Crystal record: FeCoSi2 (P4/mmm)

FeCoSi2 was built from MnCoSi2 (P4/mmm) by replacing Mn by Fe.

Structure relaxed by r2SCAN in our DFT code. Relaxed separately: the hybrid HSE06 (our DFT code), PBEsol (our DFT code) and the machine-learned potential MACE-MPA-0.

Computing times, on virtual CPUs of a shared AMD EPYC server
Method | k-points | One run
r2SCAN (our DFT code) | 10×10×14 | 61 s on 1 CPU
r2SCAN (VASP) | 10×10×14 | not given
PBEsol (our DFT code) | 10×10×14 | 39 s on 1 CPU
r2SCAN+SOC (VASP) | 10×10×14 | not given
SCAN (VASP) | 10×10×14 | not given
mBEEF (VASP) | 10×10×14 | not given
HSE06 (our DFT code) | 8×8×11 | 45 s on 4 CPUs
RPA@PBEsol (VASP) | n/a | not given
MACE-MPA-0 | n/a | under 1 s on 1 CPU
PBEsol+DMFT (w2dynamics) | 24×16×16 | not given
One run is the wall time to compute the 4-atom cell from scratch, at fixed geometry with those k-points, plus any analysis of its bands, orbitals and charges, which differs between methods. The RPA's time for a cell covers about twenty starts of its program, on the primitive cell and several k-meshes, which count as one run. DMFT's k-points and times are for primitive cells, which can have fewer atoms, and one run covers its bands and all the iterations of its loop.

r2SCAN tends to overstate a metal's moments. The Fermi velocity is from interpolated bands, which at times puts it 10 to 20% too low. HSE06 tends to make a metal's bands too wide and its moments too large, so a GGA is often nearer to measurement. The density of states is a broadened average over interpolated bands, and can be 20% or more from the value at the Fermi level itself. The spins were started parallel, and another order may lie lower.

Tetragonal, P4/mmm (No. 123), with a = 3.888 Å, c = 2.732 Å
Si 2e (0, 1/2, 1/2)
Fe 1a (0, 0, 0)
Co 1c (1/2, 1/2, 0)

Property | r2SCAN | HSE06 | PBEsol | MACE-MPA-0
Formation energy (eV/atom) | −0.299 | −0.133 | −0.566 | −0.519
Spin moment per atom (μB) | 0.29 | 0.34 | 0.24 | n/a
Volume per atom (Å³) | 10.32 | 10.26 | 10.34 | 10.23
Bulk modulus (GPa) | n/a | 221 | 242 | 333
Density of states at E_F (states/eV per atom) | 0.36 | 0.25 | 0.55 | n/a
Shear modulus (GPa) | n/a | 77 | 70 | 134
Debye temperature from elasticity (K) | n/a | 512 | 491 | 676
Highest phonon at Γ (cm⁻¹) | 384 | 372 | 378 | 409
Mean Fermi velocity (10⁵ m/s) | 4.1 | n/a | 2.7 | n/a

It has no band gap in r2SCAN, and the states at the Fermi level are mainly Fe d and Co d. It has none in HSE06 either. LDA in the program Quantum ESPRESSO disagrees on the density of states at E_F, giving 0.78 states/eV per atom. Dynamical mean-field theory (PBEsol+DMFT in w2dynamics; U = 7.3 eV and J = 0.88 eV on Co d; U = 6.6 eV and J = 0.82 eV on Fe d) describes the paramagnet at 600 K. Such results depend on U and J. The paramagnet is a Fermi liquid. It has a mass enhancement of 1.6 and no large unscreened d moment.

A sample of this composition has been made, with a cell that fits P213 (quoted by Sinha, 2015).

At 0 K, r2SCAN finds no imaginary vibration at the zone centre. The RPA's numerical error is about 5 meV per atom in a crystal with a clear gap and 15 in one without (40 in a magnetic metal), or at times three times that, so it doesn't resolve smaller differences. Its formation energies count from magnetic elements whose own energies can be 0.1 to 0.2 eV per atom off. In RPA@PBEsol (VASP), at the r2SCAN geometry and so with some strain energy, this crystal's formation energy from the elements is −0.247 eV/atom.